Crystal record: SiPCl (Cc)

The starting structure is that of GeS2 (I-42d), with S replaced by equal parts of P and Cl and Ge replaced by Si in one ordered arrangement.

PBE+D3(BJ): plane-wave DFT (VASP), gave the structure
G0W0@PBE: many-body GW (VASP), at the PBE+D3(BJ) geometry
rSCAN: meta-GGA DFT (GPAW), at the PBE+D3(BJ) geometry

Computing times, on virtual CPUs of a shared server
Method | k-points | One run
PBE+D3(BJ) (VASP) | 6×6×5 | not given
rSCAN (GPAW) | 6×6×5 | 4.5 min on 2 CPUs
HSE06@PBE (GPAW) | 3×3×3 | 56 s on 2 CPUs
G0W0@PBE (VASP) | 3×3×2 | not given
One run is the wall time to compute the 6-atom cell from scratch, at fixed geometry with those k-points, plus any analysis of its bands, orbitals and charges, which differs between methods.

The G0W0@PBE k-mesh misses a band edge, which was reached by a step of 0.21 eV along the PBE+D3(BJ) bands. The formation energy's elemental references include orthorhombic P.

Property | Method and value
Band gap (eV) | PBE+D3(BJ) gives 0.66, G0W0@PBE gives 1.36, rSCAN gives 0.78
Formation energy (eV/atom) | PBE+D3(BJ) gives −0.226
Volume per atom (Å³) | PBE+D3(BJ) gives 25.42
Bulk modulus (GPa) | PBE+D3(BJ) gives 17

In PBE+D3(BJ) the gap is indirect; the valence edge is mainly P p; the conduction edge is mainly Si p and Cl p. Local-orbital LDA in the program SIESTA disagrees on the volume per atom, giving 22.42 Å³. The machine-learned potential SevenNet-0+D3(BJ) has no result, as it relaxes the parent to another structure.

At 0 K, PBE+D3(BJ) finds no imaginary vibration at the zone centre.

The crystal is monoclinic (Cc). Its primitive cell in JSON:
{"lattice_angstrom": [[3.9658, -3.6516, -0.3354], [3.9658, 3.6516, -0.3354], [-4.2433, 0.0, 5.6246]], "species": ["Si", "Si", "P", "P", "Cl", "Cl"], "fractional": [[0.2614, 0.9393, 0.055], [0.9393, 0.2614, 0.555], [0.6805, 0.8422, 0.2261], [0.8422, 0.6805, 0.7261], [0.3498, 0.1768, 0.719], [0.1768, 0.3498, 0.219]]}